Relaxed structures: HfTi3O8

One point defect at a time was put into HfTi3O8: Ti vacancy (site 1 of 2); Hf-on-Ti antisite (site 1 of 2). The perfect cell has 24 atoms. Its lattice was held, and the atoms relaxed.

HfTi3O8 (Cmmm), relaxed in PBEsol (GPAW):
{"group": "Cmmm", "cell": {"a": 6.565, "b": 6.606, "c": 6.041}, "sites": [["Hf", "2b", 0, 0.5, 0], ["O", "4i", 0, 0.1867, 0], ["O", "4j", 0, 0.1947, 0.5], ["O", "8o", 0.2002, 0.5, 0.2638], ["Ti", "2c", 0, 0.5, 0.5], ["Ti", "4k", 0, 0, 0.2553]]}

A neutral Ti vacancy (site 1 of 2) in HfTi3O8 (Cmmm), 24-atom cell, spin-polarized, relaxed in PBEsol (GPAW):
23
Lattice="0 6.5651 0 -6.6063 0 0 3.3032 3.2826 6.0412" pbc="T T T"
Hf -3.303 0 0
O -4.551 3.283 0.049
O -2.056 3.283 0.049
Hf 0 3.283 0.035
Ti -3.303 3.283 1.536
O -3.303 1.313 1.589
O 0 2 1.605
O 0 4.565 1.605
O -3.303 5.252 1.589
Ti 0 3.283 2.925
O -4.621 3.283 2.953
O -1.985 3.283 2.953
Ti -3.303 6.565 2.98
O -1.425 6.565 3.297
O 1.425 6.565 3.297
O -3.303 5.237 4.421
O -3.303 7.893 4.421
O 0 4.63 4.468
Ti 0 6.565 4.494
O 0 8.5 4.468
Ti -3.303 3.283 4.564
O -1.999 3.283 5.807
O 1.999 3.283 5.807

A neutral Hf-on-Ti antisite (site 1 of 2) in HfTi3O8 (Cmmm), 24-atom cell, relaxed in PBEsol (GPAW):
24
Lattice="0 6.5651 0 -6.6063 0 0 3.3032 3.2826 6.0412" pbc="T T T"
O -4.541 3.283 0.023
O -2.066 3.283 0.023
Ti -3.303 3.283 1.543
Hf 0 6.565 1.537
O -3.303 1.309 1.589
O 0 2.024 1.593
O 0 4.542 1.593
O -3.303 5.257 1.589
O -4.594 3.283 2.996
O -2.013 3.283 2.996
Ti 0 3.283 3.039
Ti -3.303 6.565 3.033
O -1.328 6.565 3.127
O 1.328 6.565 3.127
Ti -3.303 3.283 4.449
O 0 4.6 4.446
O -3.303 5.243 4.449
O -3.303 7.888 4.449
O 0 8.53 4.446
Ti 0 6.565 4.551
O -2.041 3.283 5.942
O 2.041 3.283 5.942
Hf 0 3.283 6.035
Hf -3.303 6.565 6.02
